Relaxed structures: La2Pt3ZnSn4

In La2Pt3ZnSn4, a fraction x of the Zn atoms was replaced by Hg. Every composition used one cell of 20 atoms with 2 of these sites, and the atoms and the lattice relaxed.

La2Pt3ZnSn4 (P-4m2), relaxed in r2SCAN (VASP):
{"group": "P-4m2", "cell": {"a": 4.556, "c": 10.977}, "sites": [["La", "2g", 0, 0.5, 0.7561], ["Pt", "1a", 0, 0, 0], ["Pt", "2g", 0, 0.5, 0.3713], ["Sn", "1c", 0.5, 0.5, 0.5], ["Sn", "1d", 0, 0, 0.5], ["Sn", "2g", 0, 0.5, 0.1325], ["Zn", "1b", 0.5, 0.5, 0]]}

La2Pt3ZnSn4 (P-4m2), relaxed in PBEsol (VASP):
{"group": "P-4m2", "cell": {"a": 4.512, "c": 10.924}, "sites": [["La", "2g", 0, 0.5, 0.7557], ["Pt", "1a", 0, 0, 0], ["Pt", "2g", 0, 0.5, 0.3701], ["Sn", "1c", 0.5, 0.5, 0.5], ["Sn", "1d", 0, 0, 0.5], ["Sn", "2g", 0, 0.5, 0.1326], ["Zn", "1b", 0.5, 0.5, 0]]}

La2Pt3ZnSn4 (P-4m2), relaxed in optPBE-vdW (VASP):
{"group": "P-4m2", "cell": {"a": 4.595, "c": 11.133}, "sites": [["La", "2g", 0, 0.5, 0.7573], ["Pt", "1a", 0, 0, 0], ["Pt", "2g", 0, 0.5, 0.3693], ["Sn", "1c", 0.5, 0.5, 0.5], ["Sn", "1d", 0, 0, 0.5], ["Sn", "2g", 0, 0.5, 0.1327], ["Zn", "1b", 0.5, 0.5, 0]]}

La4Pt6ZnHgSn8 (I-42m), unstable to distortion according to a learned potential, relaxed in PBEsol (VASP):
{"group": "I-42m", "cell": {"a": 6.436, "c": 21.789}, "sites": [["Hg", "2a", 0, 0, 0], ["La", "8i", 0.2466, 0.2466, 0.8765], ["Pt", "4c", 0, 0.5, 0], ["Pt", "8i", 0.2482, 0.2482, 0.1867], ["Sn", "4d", 0, 0.5, 0.25], ["Sn", "4e", 0, 0, 0.2511], ["Sn", "8i", 0.2403, 0.2403, 0.5681], ["Zn", "2b", 0, 0, 0.5]]}

La4Pt6ZnHgSn8 (I-42m), unstable to distortion according to a learned potential, relaxed in optPBE-vdW (VASP):
{"group": "I-42m", "cell": {"a": 6.563, "c": 22.171}, "sites": [["Hg", "2a", 0, 0, 0], ["La", "8i", 0.2457, 0.2457, 0.8774], ["Pt", "4c", 0, 0.5, 0], ["Pt", "8i", 0.2466, 0.2466, 0.1865], ["Sn", "4d", 0, 0.5, 0.25], ["Sn", "4e", 0, 0, 0.252], ["Sn", "8i", 0.2395, 0.2395, 0.5682], ["Zn", "2b", 0, 0, 0.5]]}

La2Pt3HgSn4 (P-4m2), relaxed in r2SCAN (VASP):
{"group": "P-4m2", "cell": {"a": 4.634, "c": 10.949}, "sites": [["Hg", "1b", 0.5, 0.5, 0], ["La", "2g", 0, 0.5, 0.7508], ["Pt", "1a", 0, 0, 0], ["Pt", "2g", 0, 0.5, 0.3781], ["Sn", "1c", 0.5, 0.5, 0.5], ["Sn", "1d", 0, 0, 0.5], ["Sn", "2g", 0, 0.5, 0.1405]]}

La2Pt3HgSn4 (P-4m2), relaxed in PBEsol (VASP):
{"group": "P-4m2", "cell": {"a": 4.589, "c": 10.887}, "sites": [["Hg", "1b", 0.5, 0.5, 0], ["La", "2g", 0, 0.5, 0.7503], ["Pt", "1a", 0, 0, 0], ["Pt", "2g", 0, 0.5, 0.377], ["Sn", "1c", 0.5, 0.5, 0.5], ["Sn", "1d", 0, 0, 0.5], ["Sn", "2g", 0, 0.5, 0.1403]]}

La2Pt3HgSn4 (P-4m2), relaxed in optPBE-vdW (VASP):
{"group": "P-4m2", "cell": {"a": 4.684, "c": 11.071}, "sites": [["Hg", "1b", 0.5, 0.5, 0], ["La", "2g", 0, 0.5, 0.7529], ["Pt", "1a", 0, 0, 0], ["Pt", "2g", 0, 0.5, 0.3772], ["Sn", "1c", 0.5, 0.5, 0.5], ["Sn", "1d", 0, 0, 0.5], ["Sn", "2g", 0, 0.5, 0.1408]]}
